Relaxed structures: PbB2CGe

Hydrostatic pressure was applied to PbB2CGe. The atoms and the lattice relaxed at each pressure.

PbB2CGe (Ima2), at 3 GPa, relaxed in PBEsol (VASP):
{"group": "Ima2", "cell": {"a": 8.435, "b": 6.421, "c": 5.557}, "sites": [["B", "4b", 0.25, 0.0576, 0.0597], ["B", "4b", 0.25, 0.6752, 0.9182], ["C", "4b", 0.25, 0.6759, 0.6326], ["Ge", "4b", 0.25, 0.1665, 0.4022], ["Pb", "4a", 0, 0, 0.7373]]}

PbB2CGe (Ima2), at 6 GPa, relaxed in PBEsol (VASP):
{"group": "Ima2", "cell": {"a": 8.205, "b": 6.392, "c": 5.533}, "sites": [["B", "4b", 0.25, 0.0581, 0.0586], ["B", "4b", 0.25, 0.6742, 0.918], ["C", "4b", 0.25, 0.676, 0.6323], ["Ge", "4b", 0.25, 0.1653, 0.4012], ["Pb", "4a", 0, 0, 0.74]]}

PbB2CGe (Ima2), at 9 GPa, relaxed in PBEsol (VASP):
{"group": "Ima2", "cell": {"a": 8.008, "b": 6.366, "c": 5.514}, "sites": [["B", "4b", 0.25, 0.1735, 0.9176], ["B", "4b", 0.25, 0.5586, 0.0579], ["C", "4b", 0.25, 0.1761, 0.6319], ["Ge", "4b", 0.25, 0.6642, 0.4006], ["Pb", "4a", 0, 0, 0.242]]}

PbB2CGe (Ima2), at 12 GPa, relaxed in PBEsol (VASP):
{"group": "Ima2", "cell": {"a": 7.835, "b": 6.342, "c": 5.499}, "sites": [["B", "4b", 0.25, 0.0592, 0.0577], ["B", "4b", 0.25, 0.6732, 0.9169], ["C", "4b", 0.25, 0.6762, 0.6314], ["Ge", "4b", 0.25, 0.1633, 0.4003], ["Pb", "4a", 0, 0, 0.7437]]}
